Relaxed structures: BaAu6Si8

In BaAu6Si8, one Si atom in 16 (6-fold site) was replaced by Ga or Ge. All runs used one cell of 30 atoms, in which the atoms and the lattice relaxed.

BaAu6Si8 (R-3), relaxed in r2SCAN+SOC:
{"group": "R-3", "cell": {"a": 9.023, "c": 12.179}, "sites": [["Au", "18f", 0.0864, 0.5368, 0.2523], ["Ba", "3a", 0, 0, 0], ["Si", "6c", 0, 0, 0.2756], ["Si", "18f", 0.0376, 0.2722, 0.7846]]}

BaAu6Si8 (R-3), relaxed in HSE06:
{"group": "R-3", "cell": {"a": 8.954, "c": 12.36}, "sites": [["Au", "18f", 0.0918, 0.5381, 0.2551], ["Ba", "3a", 0, 0, 0], ["Si", "6c", 0, 0, 0.2686], ["Si", "18f", 0.0355, 0.2717, 0.7875]]}

BaAu6Si8 (R-3), relaxed in HISS:
{"group": "R-3", "cell": {"a": 8.924, "c": 12.348}, "sites": [["Au", "18f", 0.0922, 0.5391, 0.255], ["Ba", "3a", 0, 0, 0], ["Si", "6c", 0, 0, 0.2681], ["Si", "18f", 0.0357, 0.271, 0.7877]]}

Ga substituting for Si (6-fold site) in BaAu6Si8 (R-3), 1 in 16, relaxed in r2SCAN:
{"group": "R3", "cell": {"a": 9.081, "c": 24.37}, "sites": [["Au", "9b", 0.0765, 0.5309, 0.8741], ["Au", "9b", 0.0836, 0.5355, 0.374], ["Au", "9b", 0.2003, 0.7815, 0.4593], ["Au", "9b", 0.2038, 0.7838, 0.9585], ["Ba", "3a", 0, 0, 0.4996], ["Ba", "3a", 0, 0, 0.999], ["Ga", "3a", 0, 0, 0.1385], ["Si", "3a", 0, 0, 0.3611], ["Si", "3a", 0, 0, 0.6385], ["Si", "3a", 0, 0, 0.8621], ["Si", "9b", 0.0397, 0.2789, 0.1081], ["Si", "9b", 0.0397, 0.2725, 0.6084], ["Si", "9b", 0.1002, 0.7041, 0.5593], ["Si", "9b", 0.1019, 0.7057, 0.0588]]}

Ga substituting for Si (6-fold site) in BaAu6Si8 (R-3), 1 in 16, relaxed in PBEsol:
{"group": "R3", "cell": {"a": 8.98, "c": 24.318}, "sites": [["Au", "9b", 0.0813, 0.5299, 0.8736], ["Au", "9b", 0.0878, 0.534, 0.3735], ["Au", "9b", 0.1989, 0.7758, 0.4599], ["Au", "9b", 0.2027, 0.7783, 0.9591], ["Ba", "3a", 0, 0, 0.4997], ["Ba", "3a", 0, 0, 0.9987], ["Ga", "3a", 0, 0, 0.1362], ["Si", "3a", 0, 0, 0.3631], ["Si", "3a", 0, 0, 0.6367], ["Si", "3a", 0, 0, 0.8637], ["Si", "9b", 0.0385, 0.2757, 0.6084], ["Si", "9b", 0.0389, 0.2823, 0.1083], ["Si", "9b", 0.096, 0.7031, 0.5593], ["Si", "9b", 0.0974, 0.7047, 0.0587]]}

Ga substituting for Si (6-fold site) in BaAu6Si8 (R-3), 1 in 16, relaxed in HSE06:
{"group": "R3", "cell": {"a": 9.01, "c": 24.611}, "sites": [["Au", "9b", 0.0809, 0.5309, 0.8731], ["Au", "9b", 0.0883, 0.5357, 0.373], ["Au", "9b", 0.2002, 0.7762, 0.4601], ["Au", "9b", 0.2045, 0.7792, 0.9593], ["Ba", "3a", 0, 0, 0.4997], ["Ba", "3a", 0, 0, 0.9989], ["Ga", "3a", 0, 0, 0.1359], ["Si", "3a", 0, 0, 0.3637], ["Si", "3a", 0, 0, 0.6358], ["Si", "3a", 0, 0, 0.8647], ["Si", "9b", 0.0386, 0.2735, 0.6076], ["Si", "9b", 0.0386, 0.2807, 0.1075], ["Si", "9b", 0.0984, 0.7027, 0.5602], ["Si", "9b", 0.1, 0.7045, 0.0596]]}

Ge substituting for Si (6-fold site) in BaAu6Si8 (R-3), 1 in 16, relaxed in r2SCAN:
{"group": "R3", "cell": {"a": 9.067, "c": 24.416}, "sites": [["Au", "9b", 0.0795, 0.5316, 0.8742], ["Au", "9b", 0.0856, 0.5354, 0.3737], ["Au", "9b", 0.2004, 0.7807, 0.4599], ["Au", "9b", 0.2032, 0.7835, 0.9593], ["Ba", "3a", 0, 0, 0.5], ["Ba", "3a", 0, 0, 0.9995], ["Ge", "3a", 0, 0, 0.1358], ["Si", "3a", 0, 0, 0.3623], ["Si", "3a", 0, 0, 0.6376], ["Si", "3a", 0, 0, 0.8628], ["Si", "9b", 0.0385, 0.2715, 0.6076], ["Si", "9b", 0.0388, 0.2779, 0.1073], ["Si", "9b", 0.0994, 0.7035, 0.5596], ["Si", "9b", 0.0997, 0.7036, 0.0591]]}

Ge substituting for Si (6-fold site) in BaAu6Si8 (R-3), 1 in 16, relaxed in PBEsol:
{"group": "R3", "cell": {"a": 8.965, "c": 24.366}, "sites": [["Au", "9b", 0.0848, 0.5309, 0.8735], ["Au", "9b", 0.09, 0.5339, 0.3732], ["Au", "9b", 0.199, 0.7746, 0.4605], ["Au", "9b", 0.2025, 0.7779, 0.9598], ["Ba", "3a", 0, 0, 0.5002], ["Ba", "3a", 0, 0, 0.9992], ["Ge", "3a", 0, 0, 0.1336], ["Si", "3a", 0, 0, 0.3642], ["Si", "3a", 0, 0, 0.6358], ["Si", "3a", 0, 0, 0.8646], ["Si", "9b", 0.0374, 0.2748, 0.6076], ["Si", "9b", 0.0384, 0.2821, 0.1075], ["Si", "9b", 0.095, 0.7023, 0.5596], ["Si", "9b", 0.0952, 0.7027, 0.059]]}

Ge substituting for Si (6-fold site) in BaAu6Si8 (R-3), 1 in 16, relaxed in r2SCAN+SOC:
{"group": "R3", "cell": {"a": 9.071, "c": 24.26}, "sites": [["Au", "9b", 0.0789, 0.5312, 0.8748], ["Au", "9b", 0.0848, 0.5348, 0.3743], ["Au", "9b", 0.2, 0.7809, 0.4593], ["Au", "9b", 0.2027, 0.7836, 0.9587], ["Ba", "3a", 0, 0, 0.5], ["Ba", "3a", 0, 0, 0.9995], ["Ge", "3a", 0, 0, 0.1369], ["Si", "3a", 0, 0, 0.3612], ["Si", "3a", 0, 0, 0.6387], ["Si", "3a", 0, 0, 0.8617], ["Si", "9b", 0.0392, 0.2726, 0.6082], ["Si", "9b", 0.0397, 0.2791, 0.1079], ["Si", "9b", 0.0992, 0.7043, 0.559], ["Si", "9b", 0.0994, 0.7045, 0.0585]]}

Ge substituting for Si (6-fold site) in BaAu6Si8 (R-3), 1 in 16, relaxed in HSE06:
{"group": "R3", "cell": {"a": 8.993, "c": 24.657}, "sites": [["Au", "9b", 0.0851, 0.5325, 0.8732], ["Au", "9b", 0.0907, 0.536, 0.3727], ["Au", "9b", 0.201, 0.7761, 0.4609], ["Au", "9b", 0.204, 0.7791, 0.9603], ["Ba", "3a", 0, 0, 0.5], ["Ba", "3a", 0, 0, 0.9994], ["Ge", "3a", 0, 0, 0.1333], ["Si", "3a", 0, 0, 0.365], ["Si", "3a", 0, 0, 0.6349], ["Si", "3a", 0, 0, 0.8654], ["Si", "9b", 0.037, 0.2721, 0.6067], ["Si", "9b", 0.0375, 0.2788, 0.1064], ["Si", "9b", 0.0973, 0.7019, 0.5605], ["Si", "9b", 0.0975, 0.702, 0.06]]}

Ge substituting for Si (6-fold site) in BaAu6Si8 (R-3), 1 in 16, relaxed in HISS:
{"group": "R3", "cell": {"a": 8.959, "c": 24.641}, "sites": [["Au", "9b", 0.092, 0.554, 0.373], ["Au", "9b", 0.0921, 0.5565, 0.8725], ["Au", "9b", 0.2001, 0.4192, 0.4601], ["Au", "9b", 0.2036, 0.4247, 0.9606], ["Ba", "3a", 0, 0, 0.0006], ["Ba", "3a", 0, 0, 0.5], ["Ge", "3a", 0, 0, 0.8669], ["Si", "3a", 0, 0, 0.1343], ["Si", "3a", 0, 0, 0.3655], ["Si", "3a", 0, 0, 0.6347], ["Si", "9b", 0.0354, 0.765, 0.6065], ["Si", "9b", 0.0355, 0.7649, 0.1061], ["Si", "9b", 0.0933, 0.3892, 0.5605], ["Si", "9b", 0.0989, 0.3953, 0.0601]]}
